Relaxed structures: Sc2AsSe

The amount of Bi in Sc2AsSe was varied, by putting it in place of one Sc atom in cells of 32 and 8 atoms. In each cell the atoms and the lattice relaxed.

Sc2AsSe (P63/mmc), relaxed in HISS:
{"group": "P6_3/mmc", "cell": {"a": 3.828, "c": 12.849}, "sites": [["As", "2a", 0, 0, 0], ["Sc", "4f", "1/3", "2/3", 0.6152], ["Se", "2c", "1/3", "2/3", 0.25]]}

Bi substituting for Sc in Sc2AsSe (P63/mmc), 6.25% Bi, relaxed in r2SCAN:
{"group": "P3m1", "cell": {"a": 7.743, "c": 13.008}, "sites": [["As", "1b", "1/3", "2/3", 0.0039], ["As", "1b", "1/3", "2/3", 0.5008], ["As", "3d", 0.3321, 0.166, 0.0011], ["As", "3d", 0.3522, 0.1761, 0.4959], ["Bi", "1a", 0, 0, 0.6004], ["Sc", "1a", 0, 0, 0.8857], ["Sc", "1c", "2/3", "1/3", 0.1136], ["Sc", "1c", "2/3", "1/3", 0.3695], ["Sc", "3d", 0.0008, 0.5004, 0.8876], ["Sc", "3d", 0.0037, 0.5018, 0.6177], ["Sc", "3d", 0.1657, 0.3314, 0.1158], ["Sc", "3d", 0.1689, 0.3377, 0.3834], ["Se", "1a", 0, 0, 0.2511], ["Se", "1c", "2/3", "1/3", 0.7507], ["Se", "3d", 0.0021, 0.5011, 0.2483], ["Se", "3d", 0.173, 0.3459, 0.7583]]}

Bi substituting for Sc in Sc2AsSe (P63/mmc), 6.25% Bi, relaxed in PBEsol:
{"group": "P3m1", "cell": {"a": 7.644, "c": 12.894}, "sites": [["As", "1b", "1/3", "2/3", 0.0032], ["As", "1b", "1/3", "2/3", 0.5003], ["As", "3d", 0.332, 0.166, 0.0014], ["As", "3d", 0.352, 0.176, 0.4955], ["Bi", "1a", 0, 0, 0.6049], ["Sc", "1a", 0, 0, 0.8856], ["Sc", "1c", "2/3", "1/3", 0.1145], ["Sc", "1c", "2/3", "1/3", 0.3692], ["Sc", "3d", 0.0035, 0.5018, 0.6179], ["Sc", "3d", 0.1659, 0.3319, 0.1163], ["Sc", "3d", 0.1685, 0.337, 0.3826], ["Sc", "3d", 0.5004, 0.0007, 0.8872], ["Se", "1a", 0, 0, 0.2507], ["Se", "1c", "2/3", "1/3", 0.7504], ["Se", "3d", 0.0024, 0.5012, 0.248], ["Se", "3d", 0.1733, 0.3465, 0.7582]]}

Bi substituting for Sc in Sc2AsSe (P63/mmc), 6.25% Bi, relaxed in HSE06:
{"group": "P3m1", "cell": {"a": 7.718, "c": 12.988}, "sites": [["As", "1b", "1/3", "2/3", 0.0042], ["As", "1b", "1/3", "2/3", 0.5007], ["As", "3d", 0.3318, 0.1659, 0.001], ["As", "3d", 0.3547, 0.1774, 0.4962], ["Bi", "1a", 0, 0, 0.5976], ["Sc", "1a", 0, 0, 0.8854], ["Sc", "1c", "2/3", "1/3", 0.1132], ["Sc", "1c", "2/3", "1/3", 0.3681], ["Sc", "3d", 0.0011, 0.5005, 0.8878], ["Sc", "3d", 0.0048, 0.5024, 0.618], ["Sc", "3d", 0.1655, 0.3311, 0.1158], ["Sc", "3d", 0.1686, 0.3372, 0.3841], ["Se", "1a", 0, 0, 0.2513], ["Se", "1c", "2/3", "1/3", 0.751], ["Se", "3d", 0.0025, 0.5012, 0.2482], ["Se", "3d", 0.1727, 0.3455, 0.7584]]}

Bi substituting for Sc in Sc2AsSe (P63/mmc), 6.25% Bi, relaxed in HISS:
{"group": "P3m1", "cell": {"a": 7.712, "c": 12.964}, "sites": [["As", "1b", "1/3", "2/3", 0.0049], ["As", "1b", "1/3", "2/3", 0.501], ["As", "3d", 0.3315, 0.1658, 0.0009], ["As", "3d", 0.357, 0.1785, 0.4965], ["Bi", "1a", 0, 0, 0.5925], ["Sc", "1a", 0, 0, 0.8847], ["Sc", "1c", "2/3", "1/3", 0.1126], ["Sc", "1c", "2/3", "1/3", 0.3671], ["Sc", "3d", 0.0021, 0.5011, 0.8882], ["Sc", "3d", 0.0052, 0.5026, 0.6184], ["Sc", "3d", 0.1654, 0.3309, 0.1158], ["Sc", "3d", 0.1684, 0.3367, 0.3847], ["Se", "1a", 0, 0, 0.2517], ["Se", "1c", "2/3", "1/3", 0.7514], ["Se", "3d", 0.0028, 0.5014, 0.2483], ["Se", "3d", 0.1728, 0.3455, 0.7587]]}

Bi substituting for Sc in Sc2AsSe (P63/mmc), 25% Bi, relaxed in r2SCAN:
8
Lattice="3.8298 0 0 -1.9149 3.3167 0 0 0 14.6409" pbc="T T T"
As 0 0 0.262
Sc 1.915 1.106 1.723
Se 0 2.211 3.49
Sc 1.915 1.106 5.203
As 0 0 6.766
Bi 0 2.211 8.819
Se 1.915 1.106 11.763
Sc 0 2.211 13.219

Bi substituting for Sc in Sc2AsSe (P63/mmc), 25% Bi, relaxed in PBEsol:
8
Lattice="3.796 0 0 -1.898 3.2874 0 0 0 13.9753" pbc="T T T"
As 0 0 0.157
Sc 1.898 1.096 1.613
Se 0 2.192 3.349
Sc 1.898 1.096 5.005
As 0 0 6.61
Bi 0 2.192 8.599
Se 1.898 1.096 11.019
Sc 0 2.192 12.561

Bi substituting for Sc in Sc2AsSe (P63/mmc), 25% Bi, relaxed in HSE06:
8
Lattice="3.8153 0 0 -1.9077 3.3042 0 0 0 14.7508" pbc="T T T"
As 0 0 0.279
Sc 1.908 1.101 1.742
Se 0 2.203 3.504
Sc 1.908 1.101 5.246
As 0 0 6.781
Bi 0 2.203 8.862
Se 1.908 1.101 11.883
Sc 0 2.203 13.33

Bi substituting for Sc in Sc2AsSe (P63/mmc), 25% Bi, relaxed in HISS:
8
Lattice="3.8135 0 0 -1.9068 3.3026 0 0 0 14.845" pbc="T T T"
As 0 0 0.297
Sc 1.907 1.101 1.753
Se 0 2.202 3.512
Sc 1.907 1.101 5.291
As 0 0 6.778
Bi 0 2.202 8.901
Se 1.907 1.101 12
Sc 0 2.202 13.426
